Hg8Cd2SeS5Te4 (Cm)

This crystal was modelled from Pb4SnSe3Te2 (R-3m; itself made from Pb4SnSe5 by substitution) by replacing Sn by Cd, then replacing 83.3% of the Se by S in an ordered pattern, then replacing Pb by Hg.

PBEsol: plane-wave DFT, gave the structure
r2SCAN: meta-GGA DFT, relaxed for itself

Computing times, on virtual CPUs of a shared AMD EPYC server
Method | k-points | One run
PBEsol | 7×4×7 | 4.2 min on 4 CPUs
r2SCAN | 7×4×7 | 2 min on 6 CPUs
HISS | 4×2×4 | 1.8 min on 8 CPUs
HSE06 | 4×2×4 | 99 s on 8 CPUs
One run is the wall time to compute the 20-atom cell from scratch, at fixed geometry with those k-points, plus any analysis of its bands, orbitals and charges, which differs between methods.

An atom moved by 1.5 Å as the cell relaxed, so its bonds may not be those that it was built with. The cell's proportions changed by 28% as it relaxed. A machine-learned potential finds that this structure, once disturbed, distorts and gains at least 84 meV per atom. The formation energy's elemental references include the S8 molecule.

The crystal is monoclinic (Cm). Its primitive cell in fractional coordinates:
a, b, c = 4.101, 6.896, 19.03 Å; α, β, γ = 104.46°, 83.81°, 90°
S 0.4528 0.8992 0.0943
S 0.9787 0.3923 0.0426
S 0.243 0.2609 0.5141
S 0.7587 0.7092 0.4825
S 0.5672 0.244 0.8655
Se 0.0407 0.7403 0.9186
Cd 0.9796 0.0277 0.0408
Cd 0.5057 0.5402 0.9885
Te 0.8363 0.9891 0.3274
Te 0.3647 0.4878 0.2706
Te 0.1666 0.9885 0.6668
Te 0.6391 0.5383 0.7219
Hg 0.0999 0.3552 0.8001
Hg 0.5795 0.8756 0.8411
Hg 0.7064 0.1282 0.5872
Hg 0.1993 0.5936 0.6015
Hg 0.2914 0.822 0.4173
Hg 0.7911 0.3576 0.4177
Hg 0.913 0.4928 0.1741
Hg 0.3863 0.0577 0.2274

Property | PBEsol | r2SCAN
Formation energy (eV/atom) | −0.156 | −0.222
Volume per atom (Å³) | 25.90 | 27.52

It has no band gap in PBEsol. The machine-learned potential MACE-MPA-0 has no result, as it relaxes the crystal to another structure.